Relaxed structures: ZrO2

Biaxial strain was applied to ZrO2 in the (001) plane. Positive strain is tensile. The atoms and the rest of the lattice relaxed, so that the only stress is the imposed one.

ZrO2 (P42/nmc), -1.2% biaxial strain in the (001) plane, relaxed in PBE (GPAW):
{"group": "P4_2/nmc", "origin": 2, "cell": {"a": 3.568, "c": 5.295}, "sites": [["O", "4d", 0.25, 0.25, 0.4444], ["Zr", "2b", 0.25, 0.75, 0.75]]}

ZrO2 (P42/nmc), -2.4% biaxial strain in the (001) plane, relaxed in PBE (GPAW):
{"group": "P4_2/nmc", "origin": 2, "cell": {"a": 3.524, "c": 5.328}, "sites": [["O", "4d", 0.25, 0.25, 0.4455], ["Zr", "2b", 0.25, 0.75, 0.75]]}

ZrO2 (P42/nmc), -3.6% biaxial strain in the (001) plane, relaxed in PBE (GPAW):
{"group": "P4_2/nmc", "origin": 2, "cell": {"a": 3.481, "c": 5.369}, "sites": [["O", "4d", 0.25, 0.25, 0.4461], ["Zr", "2b", 0.25, 0.75, 0.75]]}

ZrO2 (P42/nmc), -3.6% biaxial strain in the (001) plane, other dimensions held, relaxed in PBE (GPAW):
{"group": "P4_2/nmc", "origin": 2, "cell": {"a": 3.481, "c": 5.266}, "sites": [["O", "4d", 0.25, 0.25, 0.4521], ["Zr", "2b", 0.25, 0.75, 0.75]]}
